Relaxed structures: V2O3

In V2O3, every O atom was replaced by S or Se. Each began in the structure of V2O3, and the atoms and the lattice relaxed within its symmetry.

V2O3 (R-3c), spin-polarized, relaxed in mBEEF (VASP):
{"group": "R-3c", "cell": {"a": 4.998, "c": 14.061}, "sites": [["O", "18e", 0, 0.3107, 0.75], ["V", "12c", 0, 0, 0.1528]]}

V2S3 (R-3c), relaxed in mBEEF (VASP):
{"group": "R-3c", "cell": {"a": 5.698, "c": 16.62}, "sites": [["S", "18e", 0, 0.3377, 0.25], ["V", "12c", 0, 0, 0.166]]}

V2Se3 (R-3c), unstable to distortion according to a learned potential, relaxed in PBEsol (VASP):
{"group": "R-3c", "cell": {"a": 5.999, "c": 16.942}, "sites": [["Se", "18e", 0, 0.3461, 0.25], ["V", "12c", 0, 0, 0.1703]]}

V2Se3 (R-3c), unstable to distortion according to a learned potential, relaxed in mBEEF (VASP):
{"group": "R-3c", "cell": {"a": 6.182, "c": 16.664}, "sites": [["Se", "18e", 0, 0.3417, 0.25], ["V", "12c", 0, 0, 0.1729]]}
